Relaxed structures: Ru2IrNiSi8

Hydrostatic pressure was applied to Ru2IrNiSi8. The atoms and the lattice relaxed at each pressure.

Ru2IrNiSi8 (R3m), at 5 GPa, relaxed in PBE:
{"group": "R3m", "cell": {"a": 3.833, "c": 40.778}, "sites": [["Ir", "3a", 0, 0, 0.7463], ["Ni", "3a", 0, 0, 0.0003], ["Ru", "3a", 0, 0, 0.2539], ["Ru", "3a", 0, 0, 0.4995], ["Si", "3a", 0, 0, 0.0571], ["Si", "3a", 0, 0, 0.193], ["Si", "3a", 0, 0, 0.3134], ["Si", "3a", 0, 0, 0.44], ["Si", "3a", 0, 0, 0.5595], ["Si", "3a", 0, 0, 0.6861], ["Si", "3a", 0, 0, 0.808], ["Si", "3a", 0, 0, 0.9429]]}

Ru2IrNiSi8 (R3m), at 10 GPa, relaxed in PBE:
{"group": "R3m", "cell": {"a": 3.781, "c": 40.813}, "sites": [["Ir", "3a", 0, 0, 0.2535], ["Ni", "3a", 0, 0, 0.9997], ["Ru", "3a", 0, 0, 0.5004], ["Ru", "3a", 0, 0, 0.7463], ["Si", "3a", 0, 0, 0.0565], ["Si", "3a", 0, 0, 0.1923], ["Si", "3a", 0, 0, 0.3136], ["Si", "3a", 0, 0, 0.4407], ["Si", "3a", 0, 0, 0.5594], ["Si", "3a", 0, 0, 0.6871], ["Si", "3a", 0, 0, 0.8067], ["Si", "3a", 0, 0, 0.9437]]}

Ru2IrNiSi8 (R3m), at 15 GPa, relaxed in PBE:
{"group": "R3m", "cell": {"a": 3.742, "c": 40.719}, "sites": [["Ir", "3a", 0, 0, 0.7465], ["Ni", "3a", 0, 0, 0.0002], ["Ru", "3a", 0, 0, 0.2536], ["Ru", "3a", 0, 0, 0.4997], ["Si", "3a", 0, 0, 0.0559], ["Si", "3a", 0, 0, 0.1934], ["Si", "3a", 0, 0, 0.3128], ["Si", "3a", 0, 0, 0.4408], ["Si", "3a", 0, 0, 0.5592], ["Si", "3a", 0, 0, 0.6865], ["Si", "3a", 0, 0, 0.8075], ["Si", "3a", 0, 0, 0.9438]]}

Ru2IrNiSi8 (R3m), at 20 GPa, relaxed in PBE:
{"group": "R3m", "cell": {"a": 3.71, "c": 40.583}, "sites": [["Ir", "3a", 0, 0, 0.2535], ["Ni", "3a", 0, 0, 0.9998], ["Ru", "3a", 0, 0, 0.5003], ["Ru", "3a", 0, 0, 0.7464], ["Si", "3a", 0, 0, 0.0559], ["Si", "3a", 0, 0, 0.1926], ["Si", "3a", 0, 0, 0.3135], ["Si", "3a", 0, 0, 0.4409], ["Si", "3a", 0, 0, 0.559], ["Si", "3a", 0, 0, 0.6873], ["Si", "3a", 0, 0, 0.8064], ["Si", "3a", 0, 0, 0.9444]]}
